ZnSc2O (R-3m)

ZnSc2O was modelled from MgSc2O (R-3m) by replacing Mg by Zn.

r2SCAN: meta-GGA DFT (our DFT code), gave the structure
HSE06: hybrid DFT (our DFT code), relaxed for itself
PBEsol: plane-wave DFT (our DFT code), relaxed for itself
RPA@r2SCAN: random-phase approximation (VASP), at the r2SCAN geometry

Computing times, on virtual CPUs of a shared AMD EPYC server
Method | k-points | One run
r2SCAN (our DFT code) | 14×14×14 | 68 s on 1 CPU
PBEsol (our DFT code) | 14×14×14 | 49 s on 1 CPU
r2SCAN+rVV10 (our DFT code) | 14×14×14 | 37 s on 1 CPU
HSE12 (our DFT code) | 11×11×11 | 42 s on 8 CPUs
HSE06 (our DFT code) | 11×11×11 | 21 s on 8 CPUs
RPA@r2SCAN (VASP) | n/a | not given
One run is the wall time to compute the 4-atom cell from scratch, at fixed geometry with those k-points, plus any analysis of its bands, orbitals and charges, which differs between methods. The RPA's time for a cell covers about twenty starts of its program, on the primitive cell and several k-meshes, which count as one run.

The RPA's numerical error is about 5 meV per atom in a crystal with a clear gap and 15 in one without, or at times three times that, so it doesn't resolve smaller differences. HSE06 tends to make a metal's bands too wide and its moments too large, so a GGA is often nearer to measurement. The density of states is a broadened average over interpolated bands, and can be 20% or more from the value at the Fermi level itself.

Property | r2SCAN | HSE06 | PBEsol | RPA@r2SCAN
Formation energy (eV/atom) | −1.703 | −1.614 | −1.640 | −1.645
Volume per atom (Å³) | 15.22 | 15.37 | 14.89 | n/a
Bulk modulus (GPa) | 110 | 107 | 108 | n/a
Density of states at E_F (states/eV per atom) | 0.54 | 0.43 | 0.61 | n/a
Shear modulus (GPa) | 69 | 71 | 62 | n/a
Debye temperature from elasticity (K) | 512 | 520 | 485 | n/a
Highest phonon at Γ (cm⁻¹) | n/a | 392 | 417 | n/a

It has no band gap in r2SCAN, and the states at the Fermi level are mainly Sc d. It has none in HSE12 or HSE06 either. The machine-learned potential SevenNet-l3i5 disagrees on the bulk modulus, giving 150 GPa.

At 0 K, PBEsol finds no imaginary vibration at the zone centre, though the machine-learned potential SevenNet-l3i5 finds it unstable, with imaginary vibration in a supercell of 64 atoms (down to 48i cm⁻¹).

The crystal is trigonal, R-3m (No. 166, hexagonal axes), with a = 3.209 Å, c = 20.480 Å. Its sites are O 3b (0, 0, 1/2); Zn 3a (0, 0, 0); Sc 6c (0, 0, 0.2284).